Crystal record: Sc6As2PSe3 (C2/m)

This crystal was built from Sc2AsSe (P4/mmm) by replacing 33.3% of the As by P in an ordered pattern.

How was it computed?
We optimised the atoms and lattice with plane-wave r2SCAN in our DFT code, keeping the symmetry. For comparison we relaxed it with the hybrid HSE06 (our DFT code) and PBEsol (our DFT code).

Computing times, on virtual CPUs of a shared AMD EPYC server
Method | k-points | One run
r2SCAN (our DFT code) | 6×6×4 | 84 s on 1 CPU
PBEsol (our DFT code) | 6×6×4 | 52 s on 1 CPU
SCAN (VASP) | 6×6×4 | not given
HSE06 (our DFT code) | 6×6×4 | 94 s on 8 CPUs
One run is the wall time to compute the 12-atom cell from scratch, at fixed geometry with those k-points, plus any analysis of its bands, orbitals and charges, which differs between methods.

The formation energy's elemental references include orthorhombic P. HSE06 tends to make a metal's bands too wide and its moments too large, so a GGA is often nearer to measurement. The density of states is a broadened average over interpolated bands, and can be 20% or more from the value at the Fermi level itself.

Where are the atoms?
The crystal is monoclinic (C2/m). Its primitive cell in extended XYZ format, in Å:
12
Lattice="3.8393 -3.8393 0 -3.8464 -0.0072 -5.4328 3.8469 3.8469 -5.428" pbc="T T T"
Sc 3.843 0.004 -10.792
Sc -0.002 -0.002 -5.431
Sc 3.839 0 -5.498
Sc 1.878 -1.961 -2.717
Sc 1.957 -1.883 -8.145
Sc 1.921 1.921 -8.145
P 3.841 0.002 -8.145
As 0.006 0.006 -2.701
As 3.836 -0.003 -2.729
Se 1.917 -1.922 -5.431
Se 1.923 1.923 -5.431
Se 1.92 1.92 -10.859

What does the calculation predict?
Property | r2SCAN | HSE06 | PBEsol
Formation energy (eV/atom) | −1.789 | −1.750 | −1.623
Volume per atom (Å³) | 20.07 | 19.87 | 19.37
Bulk modulus (GPa) | n/a | 95 | 95
Density of states within 0.4 eV of E_F (states/eV per atom) | 0.40 | 0.32 | 0.39
Shear modulus (GPa) | n/a | 63 | 60
Debye temperature from elasticity (K) | n/a | 443 | 430

It has no band gap in r2SCAN, and the states at the Fermi level are mainly Sc d. It has none in HSE06 either.

What is known of its stability?
At 0 K, r2SCAN finds no imaginary vibration at the zone centre.